Computed properties of Nb8Ir (Fmmm)

The starting structure is a calculated one from the Alexandria database (agm005548614).

How was it computed?
The geometry is from r2SCAN (our DFT code, 500 eV cutoff) under symmetry constraints. Single-point runs followed with the hybrid HSE06 (our DFT code). Values from PBEsol (our DFT code) and the machine-learned potential PET-OMAD-S follow a separate relaxation.

Computing times, on virtual CPUs of a shared AMD EPYC server
Method | k-points | One run
r2SCAN (our DFT code) | 8×8×8 | 84 s on 1 CPU
r2SCAN (VASP) | 8×8×8 | not given
PBEsol (our DFT code) | 8×8×8 | 50 s on 1 CPU
r2SCAN+SOC (our DFT code) | 8×8×8 | 2.1 min on 2 CPUs
HSE06 (our DFT code) | 8×8×8 | 74 s on 12 CPUs
HSEsol (our DFT code) | 8×8×8 | 76 s on 12 CPUs
PET-OMAD-S | n/a | under 1 s on 1 CPU
PBEsol+DMFT (w2dynamics) | 8×8×8 | not given
One run is the wall time to compute the 9-atom cell from scratch, at fixed geometry with those k-points, plus any analysis of its bands, orbitals and charges, which differs between methods. DMFT's k-points and times are for primitive cells, which can have fewer atoms, and one run covers its bands and all the iterations of its loop.

HSE06 tends to make a metal's bands too wide and its moments too large, so a GGA is often nearer to measurement. The density of states is a broadened average over interpolated bands, and can be 20% or more from the value at the Fermi level itself.

Where are the atoms?
The crystal is orthorhombic (Fmmm). Its primitive cell in POSCAR format:
Nb8Ir
1.0
4.6135 0 0
2.3068 -4.9136 0
2.3068 0 -6.9144
Nb Ir
8 1
Direct
0.3355 0.329 0
0.6645 0.671 0
0.3363 0 0.3275
0.6637 0 0.6725
0.3298 0.6708 0.6696
0.6702 0.3292 0.3304
0.0006 0.3292 0.6696
0.9994 0.6708 0.3304
0 0 0

What does the calculation predict?
Property | r2SCAN | HSE06 | PBEsol | PET-OMAD-S
Formation energy (eV/atom) | −0.209 | n/a | −0.188 | −0.156
Volume per atom (Å³) | 17.42 | n/a | 16.99 | 17.09
Bulk modulus (GPa) | n/a | n/a | 206 | 172
Density of states at E_F (states/eV per atom) | 0.84 | 0.76 | 0.81 | n/a
Shear modulus (GPa) | n/a | n/a | 71 | 50
Debye temperature from elasticity (K) | n/a | n/a | 343 | 289
Highest phonon at Γ (cm⁻¹) | n/a | n/a | 230 | 212

It has no band gap in r2SCAN, and the states at the Fermi level are mainly Nb d. It has none in HSE06 or HSEsol either. Dynamical mean-field theory (PBEsol+DMFT in w2dynamics; U = 3 eV and J = 0.48 eV on Nb d) describes the paramagnet at 600 K. Such results depend on U and J. The paramagnet is a Fermi liquid. It has a mass enhancement of 1.1 and no large unscreened d moment.

What is known of its stability?
At 0 K, PBEsol finds no imaginary vibration at the zone centre.